Relaxed structures: TaSe2

The amount of P in strained TaSe2 was varied, by putting it in place of one Se atom in cells of 27, 12 and 6 atoms. In each cell the atoms and the lattice normal to the strained plane relaxed.

TaSe2 (P-3m1), under -3% of biaxial strain in the (0001) plane, relaxed in LDA (Quantum ESPRESSO):
{"group": "P-3m1", "cell": {"a": 3.337, "c": 6.148}, "sites": [["Se", "2d", "1/3", "2/3", 0.7273], ["Ta", "1a", 0, 0, 0]]}

TaSe2 (P-3m1), under -3% of biaxial strain in the (0001) plane, relaxed in r2SCAN+rVV10 (VASP):
{"group": "P-3m1", "cell": {"a": 3.337, "c": 6.501}, "sites": [["Se", "2d", "1/3", "2/3", 0.7378], ["Ta", "1a", 0, 0, 0]]}

P substituting for Se in TaSe2 (P-3m1), under -3% of biaxial strain in the (0001) plane, 5.56% P, relaxed in PBE+D3(BJ) (VASP):
{"group": "R3m", "cell": {"a": 10.011, "c": 18.628}, "sites": [["P", "3a", 0, 0, 0.865], ["Se", "3a", 0, 0, 0.2082], ["Se", "3a", 0, 0, 0.5271], ["Se", "9b", 0.1082, 0.2165, 0.0138], ["Se", "9b", 0.1089, 0.5544, 0.354], ["Se", "9b", 0.1108, 0.2217, 0.3566], ["Se", "18c", 0.0009, 0.3365, 0.5371], ["Ta", "9b", 0.2102, 0.1051, 0.1111], ["Ta", "9b", 0.2112, 0.4224, 0.1109], ["Ta", "9b", 0.2158, 0.1079, 0.7792]]}

P substituting for Se in TaSe2 (P-3m1), under -3% of biaxial strain in the (0001) plane, 12.5% P, relaxed in PBE+D3(BJ) (VASP):
{"group": "P3m1", "cell": {"a": 6.674, "c": 6.126}, "sites": [["P", "1c", "2/3", "1/3", 0.2635], ["Se", "1a", 0, 0, 0.7298], ["Se", "3d", 0.1672, 0.3343, 0.2794], ["Se", "3d", 0.5007, 0.0014, 0.7191], ["Ta", "1b", "1/3", "2/3", 0.9985], ["Ta", "3d", 0.342, 0.171, 0.0043]]}

P substituting for Se in TaSe2 (P-3m1), under -3% of biaxial strain in the (0001) plane, 25% P, relaxed in PBE+D3(BJ) (VASP):
6
Lattice="1.6685 -2.8899 0 1.6685 2.8899 0 0 0 11.9741" pbc="T T T"
Ta 0 0 0.13
Se 1.668 -0.963 1.856
P 1.668 0.963 4.244
Ta 0 0 5.782
Se 1.668 -0.963 7.533
Se 1.668 0.963 10.39

P substituting for Se in TaSe2 (P-3m1), under -3% of biaxial strain in the (0001) plane, 25% P, relaxed in LDA (Quantum ESPRESSO):
6
Lattice="1.6685 -2.8899 0 1.6685 2.8899 0 0 0 11.7862" pbc="T T T"
Ta 0 0 0.116
Se 1.668 -0.963 1.806
P 1.668 0.963 4.198
Ta 0 0 5.703
Se 1.668 -0.963 7.415
Se 1.668 0.963 10.228

P substituting for Se in TaSe2 (P-3m1), under -3% of biaxial strain in the (0001) plane, 25% P, relaxed in r2SCAN+rVV10 (VASP):
6
Lattice="1.6685 -2.8899 0 1.6685 2.8899 0 0 0 12.487" pbc="T T T"
Ta 0 0 0.144
Se 1.668 -0.963 1.849
P 1.668 0.963 4.509
Ta 0 0 6.02
Se 1.668 -0.963 7.771
Se 1.668 0.963 10.926
